Relaxed structures: PdS2

In PdS2, one S atom in 16 was replaced by Cl or Br. All runs used one cell of 24 atoms, in which the atoms and the lattice relaxed.

Cl substituting for S in PdS2 (Pbca), 1 in 16, relaxed in rVV10:
24
Lattice="0.0201 -5.5511 5.6473 -0.171 -5.6277 -5.7223 7.5443 5.6966 0.1711" pbc="T T T"
S 4.27 -2.215 -3.47
S 6.828 0.769 -3.274
Pd 0.068 -2.771 -2.738
Pd 7.185 -2.721 -2.701
S 0.425 -6.236 -2.229
S 3.022 -3.364 -2.221
S 4.267 -6.169 -0.654
S 6.355 -3.393 -0.598
S 4.371 -0.554 -0.613
S 6.898 2.345 -0.435
Pd -0.007 -5.514 0.001
Pd 3.774 -2.795 -0.019
Pd 3.795 2.801 0.031
Pd 7.288 -5.444 0.122
S 3.064 -4.975 0.611
S 3.124 0.598 0.647
S 0.592 -2.171 0.667
Cl 0.935 -7.606 0.769
S 4.386 -2.174 2.223
S 6.854 0.692 2.38
Pd 3.72 -5.543 2.824
Pd 3.778 0.04 2.856
S 0.601 -6.065 3.507
S 3.129 -3.322 3.469

Br substituting for S in PdS2 (Pbca), 1 in 16, relaxed in rVV10:
24
Lattice="0.0406 -5.5661 5.665 -0.1346 -5.6214 -5.7195 7.6444 5.6606 0.15" pbc="T T T"
S 4.387 -2.233 -3.459
S 6.913 0.737 -3.295
Pd 3.804 -0.007 -2.827
Pd 0.034 -2.77 -2.724
Pd 7.295 -2.751 -2.715
S 0.426 -6.221 -2.232
S 3.127 -3.384 -2.214
S 4.386 -6.181 -0.645
S 6.474 -3.439 -0.616
S 4.463 -0.58 -0.614
S 6.954 2.327 -0.438
Pd -0.022 -5.499 -0.009
Pd 3.882 -2.819 -0.013
Pd 3.898 2.779 0.028
Pd 7.397 -5.49 0.118
S 3.177 -4.996 0.629
S 3.218 0.571 0.647
Br 1.048 -7.664 0.724
S 0.565 -2.161 0.676
S 4.478 -2.197 2.23
S 6.962 0.644 2.363
Pd 3.859 0.015 2.86
S 0.603 -6.079 3.527
S 3.236 -3.359 3.48
